Relaxed structures: Cu2ZnGeS4

In Cu2ZnGeS4, one Zn atom in 5 was replaced by Ti or Mo. All runs used one cell of 40 atoms, in which the atoms and the lattice relaxed.

Ti substituting for Zn in Cu2ZnGeS4 (I-42m), 1 in 5, relaxed in r2SCAN (our DFT code):
{"group": "I-4", "cell": {"a": 11.884, "c": 10.579}, "sites": [["Cu", "2c", 0, 0.5, 0.25], ["Cu", "2d", 0, 0.5, 0.75], ["Cu", "8g", 0.0981, 0.7988, 0.7513], ["Cu", "8g", 0.1006, 0.8007, 0.2493], ["Ge", "2b", 0, 0, 0.5], ["Ge", "8g", 0.1009, 0.3034, 0.0016], ["S", "8g", 0.0461, 0.6502, 0.8741], ["S", "8g", 0.0486, 0.1455, 0.6259], ["S", "8g", 0.0508, 0.6504, 0.3706], ["S", "8g", 0.0509, 0.1511, 0.1277], ["S", "8g", 0.245, 0.2531, 0.8708], ["Ti", "2a", 0, 0, 0], ["Zn", "8g", 0.1019, 0.2989, 0.4985]]}

Ti substituting for Zn in Cu2ZnGeS4 (I-42m), 1 in 5, relaxed in PBEsol (our DFT code):
{"group": "I-4", "cell": {"a": 11.829, "c": 10.481}, "sites": [["Cu", "2c", 0, 0.5, 0.25], ["Cu", "2d", 0, 0.5, 0.75], ["Cu", "8g", 0.0981, 0.7985, 0.7512], ["Cu", "8g", 0.1005, 0.8011, 0.2495], ["Ge", "2b", 0, 0, 0.5], ["Ge", "8g", 0.1009, 0.3033, 0.0021], ["S", "8g", 0.0472, 0.6497, 0.8724], ["S", "8g", 0.0488, 0.1467, 0.6276], ["S", "8g", 0.0493, 0.651, 0.3684], ["S", "8g", 0.0504, 0.149, 0.1296], ["S", "8g", 0.2461, 0.2525, 0.8688], ["Ti", "2a", 0, 0, 0], ["Zn", "8g", 0.1021, 0.2988, 0.4983]]}

Ti substituting for Zn in Cu2ZnGeS4 (I-42m), 1 in 5, relaxed in N12 (VASP):
{"group": "I-4", "cell": {"a": 11.801, "c": 10.546}, "sites": [["Cu", "2c", 0, 0.5, 0.25], ["Cu", "2d", 0, 0.5, 0.75], ["Cu", "8g", 0.098, 0.799, 0.751], ["Cu", "8g", 0.1005, 0.8007, 0.2494], ["Ge", "2b", 0, 0, 0.5], ["Ge", "8g", 0.1008, 0.3026, 0.0013], ["S", "8g", 0.0457, 0.6505, 0.8747], ["S", "8g", 0.0486, 0.145, 0.625], ["S", "8g", 0.0507, 0.1505, 0.1265], ["S", "8g", 0.0518, 0.6501, 0.3717], ["S", "8g", 0.2451, 0.2531, 0.8717], ["Ti", "2a", 0, 0, 0], ["Zn", "8g", 0.1015, 0.2991, 0.4985]]}

Ti substituting for Zn in Cu2ZnGeS4 (I-42m), 1 in 5, relaxed in r2SCAN+rVV10 (our DFT code):
{"group": "I-4", "cell": {"a": 11.843, "c": 10.525}, "sites": [["Cu", "2c", 0, 0.5, 0.25], ["Cu", "2d", 0, 0.5, 0.75], ["Cu", "8g", 0.0981, 0.7987, 0.7512], ["Cu", "8g", 0.1006, 0.8007, 0.2492], ["Ge", "2b", 0, 0, 0.5], ["Ge", "8g", 0.1008, 0.3036, 0.002], ["S", "8g", 0.0462, 0.6501, 0.8739], ["S", "8g", 0.0487, 0.1457, 0.6263], ["S", "8g", 0.0503, 0.6506, 0.3703], ["S", "8g", 0.051, 0.1511, 0.1282], ["S", "8g", 0.245, 0.2531, 0.8707], ["Ti", "2a", 0, 0, 0], ["Zn", "8g", 0.1022, 0.2987, 0.4985]]}

Ti substituting for Zn in Cu2ZnGeS4 (I-42m), 1 in 5, relaxed in HISS (our DFT code):
{"group": "I-4", "cell": {"a": 11.875, "c": 10.635}, "sites": [["Cu", "2c", 0, 0.5, 0.25], ["Cu", "2d", 0, 0.5, 0.75], ["Cu", "8g", 0.0983, 0.7993, 0.751], ["Cu", "8g", 0.1011, 0.8, 0.2488], ["Ge", "2b", 0, 0, 0.5], ["Ge", "8g", 0.1005, 0.3042, 0.0013], ["S", "8g", 0.0438, 0.6511, 0.8773], ["S", "8g", 0.0482, 0.143, 0.6236], ["S", "8g", 0.0529, 0.6494, 0.3755], ["S", "8g", 0.0531, 0.1592, 0.1243], ["S", "8g", 0.2425, 0.2544, 0.8758], ["Ti", "2a", 0, 0, 0], ["Zn", "8g", 0.1021, 0.2984, 0.4996]]}

Ti substituting for Zn in Cu2ZnGeS4 (I-42m), 1 in 5, relaxed in HSE06 (our DFT code):
{"group": "I-4", "cell": {"a": 11.93, "c": 10.675}, "sites": [["Cu", "2c", 0, 0.5, 0.25], ["Cu", "2d", 0, 0.5, 0.75], ["Cu", "8g", 0.0979, 0.7991, 0.7512], ["Cu", "8g", 0.101, 0.8005, 0.2491], ["Ge", "2b", 0, 0, 0.5], ["Ge", "8g", 0.1007, 0.303, 0.0013], ["S", "8g", 0.0443, 0.6508, 0.8763], ["S", "8g", 0.0482, 0.1438, 0.6242], ["S", "8g", 0.0517, 0.1543, 0.1246], ["S", "8g", 0.0532, 0.6496, 0.3736], ["S", "8g", 0.2434, 0.254, 0.8738], ["Ti", "2a", 0, 0, 0], ["Zn", "8g", 0.1016, 0.2988, 0.4989]]}

Mo substituting for Zn in Cu2ZnGeS4 (I-42m), 1 in 5, spin-polarized, relaxed in r2SCAN (our DFT code):
{"group": "I-4", "cell": {"a": 11.885, "c": 10.584}, "sites": [["Cu", "2c", 0, 0.5, 0.25], ["Cu", "2d", 0, 0.5, 0.75], ["Cu", "8g", 0.0988, 0.7991, 0.7511], ["Cu", "8g", 0.0997, 0.8013, 0.2485], ["Ge", "2b", 0, 0, 0.5], ["Ge", "8g", 0.1007, 0.3037, 0.002], ["Mo", "2a", 0, 0, 0], ["S", "8g", 0.0466, 0.6504, 0.8737], ["S", "8g", 0.0485, 0.1456, 0.6259], ["S", "8g", 0.0501, 0.651, 0.3699], ["S", "8g", 0.0507, 0.1493, 0.1286], ["S", "8g", 0.2449, 0.2526, 0.871], ["Zn", "8g", 0.1022, 0.299, 0.4985]]}

Mo substituting for Zn in Cu2ZnGeS4 (I-42m), 1 in 5, spin-polarized, relaxed in PBEsol (our DFT code) (doubtful):
{"group": "I-4", "cell": {"a": 11.828, "c": 10.5}, "sites": [["Cu", "2c", 0, 0.5, 0.25], ["Cu", "2d", 0, 0.5, 0.75], ["Cu", "8g", 0.0981, 0.7985, 0.7508], ["Cu", "8g", 0.1002, 0.8015, 0.2493], ["Ge", "2b", 0, 0, 0.5], ["Ge", "8g", 0.1008, 0.3025, 0.002], ["Mo", "2a", 0, 0, 0], ["S", "8g", 0.0479, 0.6497, 0.8721], ["S", "8g", 0.049, 0.1474, 0.6272], ["S", "8g", 0.0496, 0.1457, 0.1317], ["S", "8g", 0.0496, 0.651, 0.368], ["S", "8g", 0.2469, 0.2519, 0.8686], ["Zn", "8g", 0.1017, 0.2995, 0.4981]]}

Mo substituting for Zn in Cu2ZnGeS4 (I-42m), 1 in 5, spin-polarized, relaxed in N12 (VASP) (doubtful):
{"group": "I-4", "cell": {"a": 11.793, "c": 10.582}, "sites": [["Cu", "2c", 0, 0.5, 0.25], ["Cu", "2d", 0, 0.5, 0.75], ["Cu", "8g", 0.0979, 0.7991, 0.7508], ["Cu", "8g", 0.101, 0.801, 0.2499], ["Ge", "2b", 0, 0, 0.5], ["Ge", "8g", 0.1007, 0.3019, 0.0011], ["Mo", "2a", 0, 0, 0], ["S", "8g", 0.0464, 0.6505, 0.8744], ["S", "8g", 0.0486, 0.1457, 0.6243], ["S", "8g", 0.0492, 0.1473, 0.129], ["S", "8g", 0.0522, 0.6499, 0.3714], ["S", "8g", 0.2459, 0.2525, 0.8715], ["Zn", "8g", 0.1011, 0.2997, 0.4981]]}

Mo substituting for Zn in Cu2ZnGeS4 (I-42m), 1 in 5, spin-polarized, relaxed in r2SCAN+rVV10 (our DFT code):
{"group": "I-4", "cell": {"a": 11.854, "c": 10.494}, "sites": [["Cu", "2c", 0, 0.5, 0.25], ["Cu", "2d", 0, 0.5, 0.75], ["Cu", "8g", 0.0989, 0.8012, 0.2474], ["Cu", "8g", 0.0994, 0.7996, 0.7516], ["Ge", "2b", 0, 0, 0.5], ["Ge", "8g", 0.1009, 0.3052, 0.0025], ["Mo", "2a", 0, 0, 0], ["S", "8g", 0.0464, 0.6505, 0.8736], ["S", "8g", 0.0485, 0.1452, 0.6271], ["S", "8g", 0.0487, 0.6516, 0.3695], ["S", "8g", 0.0516, 0.1517, 0.1268], ["S", "8g", 0.2442, 0.2529, 0.871], ["Zn", "8g", 0.1031, 0.2983, 0.4993]]}

Mo substituting for Zn in Cu2ZnGeS4 (I-42m), 1 in 5, spin-polarized, relaxed in HSE06 (our DFT code):
{"group": "I-4", "cell": {"a": 11.858, "c": 10.79}, "sites": [["Cu", "2c", 0, 0.5, 0.25], ["Cu", "2d", 0, 0.5, 0.75], ["Cu", "8g", 0.0984, 0.7965, 0.7484], ["Cu", "8g", 0.1021, 0.8019, 0.251], ["Ge", "2b", 0, 0, 0.5], ["Ge", "8g", 0.0992, 0.2986, 0.0034], ["Mo", "2a", 0, 0, 0], ["S", "8g", 0.0441, 0.6514, 0.8774], ["S", "8g", 0.0476, 0.1451, 0.6223], ["S", "8g", 0.0511, 0.1505, 0.1313], ["S", "8g", 0.0567, 0.6486, 0.3733], ["S", "8g", 0.2426, 0.252, 0.876], ["Zn", "8g", 0.0999, 0.3005, 0.4975]]}
